Crystal record: TaOSe (Pmn21)

The starting structure is that of NbO2 (P4_2/mnm), with Nb replaced by Ta and half of the O replaced by Se in one ordered arrangement.

Method
We optimised the atoms and lattice with plane-wave PBEsol in VASP, keeping the symmetry. We then ran r2SCAN (VASP) on the result.

Computing times, on virtual CPUs of a shared server
Method | k-points | One run
PBEsol (VASP) | 11×6×6 | 2.8 min on 1 CPU
r2SCAN (VASP) | 11×6×6 | 2.9 min on 4 CPUs
One run is the wall time to compute the 6-atom cell from scratch, at fixed geometry with those k-points, plus any analysis of its bands, orbitals and charges, which differs between methods.

A machine-learned potential finds that this structure, once disturbed, distorts and gains at least 163 meV per atom. The density of states is a broadened average over interpolated bands, and can be 20% or more from the value at the Fermi level itself.

Structure
The crystal is orthorhombic (Pmn21). Its primitive cell in POSCAR format:
TaOSe
1.0
3.1695 0 0
0 5.8328 0
0 0 5.3735
O Se Ta
2 2 2
Direct
0.5 0.571 0.7602
0 0.429 0.2602
0 0.0718 0.7297
0.5 0.9282 0.2297
0.5 0.3275 0.5101
0 0.6725 0.0101

Properties
Method | Formation energy (eV/atom) | Volume per atom (Å³) | Density of states at E_F (states/eV per atom)
PBEsol | −1.432 | 16.56 | 0.57
r2SCAN | n/a | n/a | 0.50

It has no band gap in PBEsol, and the states at the Fermi level are mainly Ta d. The machine-learned potential MACE-MPA-0 has no result, as it relaxes the parent to another structure.